Relaxed structures: InSn11Ge12Si8

A second In atom was put on Sn sites at different distances from the first, in In-doped Sn3Ge3Si2. All runs used one cell of 32 atoms, in which the atoms and the lattice relaxed.

InSn11Ge12Si8 (Cm), relaxed in r2SCAN:
{"group": "Cm", "cell": {"a": 14.566, "b": 8.345, "c": 14.739, "beta": 109.31}, "sites": [["Ge", "2a", 0.186, 0.5, 0.5632], ["Ge", "2a", 0.1867, 0, 0.567], ["Ge", "2a", 0.2456, 0.5, 0.7422], ["Ge", "2a", 0.2465, 0, 0.7441], ["Ge", "4b", 0.1843, 0.25, 0.2979], ["Ge", "4b", 0.2534, 0.2501, 0.0147], ["Ge", "4b", 0.4338, 0.248, 0.0722], ["Ge", "4b", 0.4954, 0.2498, 0.2473], ["In", "2a", 0.0019, 0, 0.4768], ["Si", "2a", 0.1971, 0.5, 0.0733], ["Si", "2a", 0.1976, 0, 0.0737], ["Si", "2a", 0.2515, 0.5, 0.2446], ["Si", "2a", 0.252, 0, 0.2456], ["Si", "2a", 0.4293, 0.5, 0.2955], ["Si", "2a", 0.431, 0, 0.3], ["Si", "4b", 0.0028, 0.2498, 0.7538], ["Sn", "2a", 0.0059, 0, 0.0142], ["Sn", "2a", 0.0061, 0.5, 0.0116], ["Sn", "2a", 0.4364, 0.5, 0.8124], ["Sn", "2a", 0.4364, 0, 0.8111], ["Sn", "2a", 0.4977, 0, 0.4866], ["Sn", "4b", 0.19, 0.2505, 0.8201], ["Sn", "4b", 0.2435, 0.248, 0.4916], ["Sn", "4b", 0.443, 0.2603, 0.5716]]}

InSn11Ge12Si8 (Cm), relaxed in PBEsol:
{"group": "Cm", "cell": {"a": 14.521, "b": 8.318, "c": 14.703, "beta": 109.29}, "sites": [["Ge", "2a", 0.1847, 0.5, 0.5626], ["Ge", "2a", 0.1872, 0, 0.5671], ["Ge", "2a", 0.2448, 0.5, 0.7418], ["Ge", "2a", 0.2465, 0, 0.7444], ["Ge", "4b", 0.1842, 0.2499, 0.2976], ["Ge", "4b", 0.2533, 0.2501, 0.0151], ["Ge", "4b", 0.4338, 0.2474, 0.0722], ["Ge", "4b", 0.4956, 0.2492, 0.2477], ["In", "2a", 0.0029, 0, 0.4746], ["Si", "2a", 0.1972, 0.5, 0.0734], ["Si", "2a", 0.1977, 0, 0.0738], ["Si", "2a", 0.2512, 0.5, 0.2447], ["Si", "2a", 0.2519, 0, 0.2457], ["Si", "2a", 0.4286, 0.5, 0.2937], ["Si", "2a", 0.4305, 0, 0.3001], ["Si", "4b", 0.0032, 0.2488, 0.7543], ["Sn", "2a", 0.0062, 0, 0.0149], ["Sn", "2a", 0.0065, 0.5, 0.011], ["Sn", "2a", 0.4358, 0.5, 0.8132], ["Sn", "2a", 0.4366, 0, 0.8106], ["Sn", "2a", 0.4959, 0, 0.4868], ["Sn", "4b", 0.1904, 0.2505, 0.8209], ["Sn", "4b", 0.2439, 0.2485, 0.4912], ["Sn", "4b", 0.4436, 0.2638, 0.5719]]}

InSn5Ge6Si4 (P1), close pair, relaxed in r2SCAN:
32
Lattice="-0.0244 -8.2951 -0.0058 7.268 -4.1264 0.0018 -2.4057 4.1502 13.9729" pbc="T T T"
Sn 3.634 -6.209 2.493
Sn 3.632 -2.06 2.518
Sn -0.01 -4.158 2.628
Sn -0.029 -0.02 2.609
Si 1.233 -6.252 3.373
Si 1.234 -2.081 3.444
Ge 4.821 -8.282 3.571
Ge 4.809 -4.135 3.604
In 1.192 -6.266 5.879
Ge 4.803 -8.264 6.045
Sn 1.256 -1.997 5.992
Ge 4.817 -4.117 6.104
Sn 6.008 -6.206 7.102
Sn 6.027 -2.046 7.133
Sn 2.468 -4.196 7.205
In 2.547 -8.259 7.328
Si 2.388 -4.121 9.793
Ge -1.191 -2.062 9.803
Ge -1.19 2.087 9.816
Si 2.393 0.031 9.861
Ge 3.578 -6.192 10.537
Si 0.04 -4.135 10.548
Ge 3.586 -2.05 10.526
Si 0.048 0.016 10.567
Si 0.087 -4.134 12.941
Ge 3.531 -6.186 12.975
Ge 3.534 -2.066 12.954
Si 0.093 0.013 12.953
Sn 4.855 -8.286 13.774
Ge 1.182 -6.208 13.771
Ge 1.199 -2.06 13.762
Sn -2.387 0.009 13.809

InSn5Ge6Si4 (P1), close pair, relaxed in PBEsol:
32
Lattice="-0.0166 -8.2794 -0.0083 7.2488 -4.1253 -0.0008 -2.4046 4.1487 13.9329" pbc="T T T"
Sn 3.632 -6.197 2.474
Sn 3.622 -2.062 2.496
Sn -0.009 -4.15 2.626
Sn -0.039 -0.025 2.593
Si 1.233 -6.246 3.347
Si 1.234 -2.074 3.431
Ge 4.804 -8.271 3.557
Ge 4.79 -4.128 3.601
In 1.195 -6.277 5.846
Ge 4.794 -8.257 6.027
Sn 1.275 -1.977 5.974
Ge 4.796 -4.113 6.095
Sn 6.004 -6.198 7.079
Sn 6.016 -2.043 7.121
Sn 2.438 -4.197 7.186
In 2.548 -8.221 7.327
Si 2.375 -4.114 9.769
Ge -1.185 -2.055 9.777
Ge -1.186 2.089 9.8
Si 2.379 0.034 9.854
Ge 3.574 -6.175 10.495
Si 0.041 -4.122 10.513
Ge 3.575 -2.048 10.478
Si 0.041 0.018 10.532
Ge 3.527 -6.169 12.936
Si 0.09 -4.123 12.901
Ge 3.522 -2.065 12.909
Si 0.093 0.016 12.912
Sn 4.848 -8.272 13.719
Ge 1.181 -6.194 13.719
Ge 1.192 -2.053 13.714
Sn -2.375 0.019 13.771

InSn5Ge6Si4 (P1), middle pair, relaxed in r2SCAN:
32
Lattice="0.0041 -8.3425 -0.0008 7.2432 -4.1749 0.0003 -2.4148 4.1737 13.9558" pbc="T T T"
Sn 3.624 -6.256 2.505
Sn 3.62 -2.094 2.488
Sn 0.003 -4.175 2.626
Sn -0.019 0.005 2.622
Si 1.234 -2.082 3.433
Ge 4.806 -8.357 3.549
Si 1.235 -6.26 3.454
Ge 4.788 -4.165 3.587
Ge 4.844 -8.334 5.993
Sn 1.245 -6.316 6
Sn 1.166 -2.015 5.961
Ge 4.831 -4.196 6.06
Sn 5.948 -2.084 7.086
In 5.923 -6.271 7.183
Sn 2.481 -4.133 7.164
In 2.581 -8.364 7.285
Si 2.39 -4.17 9.769
Ge -1.172 -2.085 9.817
Si 2.388 0.001 9.825
Ge -1.18 2.088 9.79
Ge 3.587 -6.256 10.519
Si 0.049 -4.164 10.541
Ge 3.575 -2.086 10.514
Si 0.048 -0.007 10.551
Si 0.101 -4.177 12.928
Si 0.095 0.005 12.931
Ge 3.516 -6.246 12.956
Ge 3.527 -2.098 12.955
Sn 4.854 -8.339 13.767
Ge 1.181 -6.259 13.755
Ge 1.184 -2.085 13.751
Sn -2.377 -0.002 13.788

InSn5Ge6Si4 (P1), middle pair, relaxed in PBEsol:
32
Lattice="-0.0024 -8.3233 0.0015 7.2193 -4.1595 0.0003 -2.407 4.1584 13.9134" pbc="T T T"
Sn 3.607 -6.236 2.487
Sn 3.607 -2.089 2.473
Sn 0.002 -4.168 2.625
Sn -0.025 0.008 2.603
Si 1.229 -6.252 3.448
Si 1.226 -2.072 3.417
Ge 4.78 -8.333 3.532
Ge 4.767 -4.154 3.579
Sn 1.148 -1.983 5.941
Ge 4.834 -8.304 5.974
Sn 1.247 -6.324 5.991
Ge 4.808 -4.188 6.049
Sn 2.449 -4.115 7.142
Sn 5.93 -2.079 7.071
In 5.897 -6.255 7.182
In 2.59 -8.36 7.285
Si 2.374 -4.16 9.742
Ge -1.17 -2.085 9.804
Si 2.379 -0.001 9.813
Ge -1.176 2.08 9.767
Ge 3.569 -6.238 10.479
Si 0.045 -4.16 10.505
Ge 3.563 -2.086 10.476
Si 0.044 -0.007 10.512
Ge 3.497 -6.227 12.917
Si 0.097 -4.171 12.888
Ge 3.515 -2.099 12.918
Si 0.096 0.002 12.888
Sn 4.834 -8.319 13.715
Ge 1.166 -6.247 13.711
Ge 1.173 -2.083 13.702
Sn -2.364 -0.01 13.749

InSn5Ge6Si4 (P1), far pair, relaxed in r2SCAN:
32
Lattice="0.0004 -8.3109 -0.0018 7.2775 -4.1559 0.0094 -2.4064 4.1587 13.9406" pbc="T T T"
In 3.607 -6.233 2.452
Sn 3.672 -2.082 2.529
Sn -0.017 -4.168 2.649
Sn -0.047 0.011 2.641
Si 1.246 -6.241 3.426
Si 1.249 -2.071 3.41
Ge 4.823 -8.264 3.573
Ge 4.798 -4.206 3.603
Sn 1.24 -6.298 5.949
Ge 4.86 -8.322 6.014
Sn 1.258 -2 5.951
Ge 4.844 -4.145 6.074
Sn 6.021 -6.238 7.103
Sn 6.02 -2.072 7.126
Sn 2.491 -4.153 7.172
In 2.598 -8.3 7.294
Si 2.409 -4.152 9.769
Ge -1.171 -2.076 9.787
Si 2.408 0.003 9.826
Ge -1.174 2.08 9.789
Ge 3.607 -6.229 10.515
Si 0.06 -4.16 10.524
Ge 3.612 -2.076 10.511
Si 0.061 0.009 10.537
Si 0.113 -4.146 12.911
Ge 3.541 -2.088 12.946
Si 0.11 -0.006 12.916
Ge 3.557 -6.217 12.958
Ge 1.206 -6.231 13.746
Ge 1.2 -2.076 13.737
Sn 4.893 -8.315 13.77
Sn -2.369 0.01 13.786

InSn5Ge6Si4 (P1), far pair, relaxed in PBEsol:
32
Lattice="0.001 -8.2806 -0.0019 7.261 -4.1412 0.0105 -2.399 4.1438 13.905" pbc="T T T"
In 3.595 -6.207 2.423
Sn 3.668 -2.077 2.514
Sn -0.057 0.01 2.627
Sn -0.016 -4.155 2.653
Si 1.251 -6.227 3.41
Si 1.251 -2.058 3.393
Ge 4.804 -8.224 3.559
Ge 4.779 -4.2 3.602
Sn 1.247 -6.303 5.932
Sn 1.265 -1.964 5.933
Ge 4.855 -8.291 5.999
Ge 4.819 -4.132 6.07
Sn 6.017 -6.213 7.094
Sn 6.014 -2.068 7.112
Sn 2.46 -4.137 7.155
In 2.615 -8.268 7.305
Si 2.399 -4.138 9.748
Ge -1.166 -2.069 9.77
Si 2.401 0.002 9.826
Ge -1.169 2.073 9.767
Ge 3.602 -6.202 10.483
Si 0.061 -4.145 10.493
Ge 3.608 -2.074 10.477
Si 0.058 0.01 10.505
Ge 3.552 -6.189 12.926
Si 0.114 -4.133 12.875
Ge 3.538 -2.086 12.913
Si 0.112 -0.003 12.88
Sn 4.887 -8.284 13.729
Ge 1.204 -6.208 13.708
Ge 1.197 -2.068 13.69
Sn -2.352 0.01 13.761
